Relaxed structures: TiTaAl6

One point defect at a time was put into TiTaAl6: Al vacancy (site 1 of 3); Al vacancy (site 2 of 3); Al-on-Ti antisite. The perfect cell has 32 atoms. Its lattice was held, and the atoms relaxed.

A neutral Al vacancy (site 1 of 3) in TiTaAl6 (Cmmm), 32-atom cell, relaxed in PBEsol (VASP):
{"group": "Fmmm", "cell": {"a": 10.802, "b": 10.807, "c": 17.098}, "sites": [["Al", "4a", 0, 0, 0], ["Al", "8c", 0, 0.25, 0.25], ["Al", "8d", 0.25, 0, 0.25], ["Al", "8e", 0.25, 0.25, 0], ["Al", "32p", 0.1233, 0.1238, 0.3776], ["Al", "32p", 0.1255, 0.1251, 0.1251], ["Ta", "8f", 0.25, 0.25, 0.25], ["Ta", "8h", 0, 0.2453, 0], ["Ti", "8g", 0.2481, 0, 0], ["Ti", "8i", 0, 0, 0.2513]]}

A neutral Al vacancy (site 2 of 3) in TiTaAl6 (Cmmm), 32-atom cell, relaxed in PBEsol (VASP):
31
Lattice="-5.4009 0 -5.4033 5.4009 0 -5.4033 -5.4009 -8.549 0" pbc="T T T"
Al -1.35 -2.137 -9.454
Ta -8.079 -8.545 -8.09
Al -5.36 -8.506 -8.134
Al -2.741 -4.318 -8.134
Ta -0.022 -4.278 -8.09
Al -4.051 -6.412 -6.903
Al -1.35 -2.137 -6.75
Al -6.748 -6.404 -6.744
Al -1.353 -6.419 -6.744
Al -4.044 -2.132 -6.746
Al 1.344 -2.143 -6.746
Al -8.132 -8.469 -5.362
Al -2.71 -8.519 -5.386
Al 0.031 -4.354 -5.362
Al -5.391 -4.304 -5.386
Ti -2.691 -4.274 -5.419
Ti -0.01 -0.001 -5.419
Al -4.051 -6.412 -4.072
Al -4.048 -2.141 -4.051
Al -1.35 -2.137 -4.062
Al 1.347 -2.134 -4.051
Al -6.858 -6.42 -4.041
Al -1.244 -6.403 -4.041
Al -5.38 -8.524 -2.715
Al -2.721 -4.299 -2.715
Ta -0.035 -4.231 -2.668
Ta -2.665 -0.044 -2.668
Al -1.35 -2.137 -1.356
Al -4.051 -6.412 -1.282
Ti -2.679 -4.257 -0.023
Ti -0.021 -0.017 -0.023

A neutral Al-on-Ti antisite in TiTaAl6 (Cmmm), 32-atom cell, relaxed in PBEsol (VASP):
{"group": "Fmmm", "cell": {"a": 10.802, "b": 10.807, "c": 17.098}, "sites": [["Al", "4a", 0, 0, 0], ["Al", "8f", 0.25, 0.25, 0.25], ["Al", "8g", 0.2465, 0, 0.5], ["Al", "8h", 0, 0.2473, 0.5], ["Al", "8i", 0, 0, 0.2483], ["Al", "32p", 0.1238, 0.1234, 0.3751], ["Al", "32p", 0.1279, 0.1272, 0.1258], ["Ta", "8c", 0, 0.25, 0.25], ["Ta", "8e", 0.25, 0.25, 0], ["Ti", "4b", 0, 0, 0.5], ["Ti", "8d", 0.25, 0, 0.25]]}
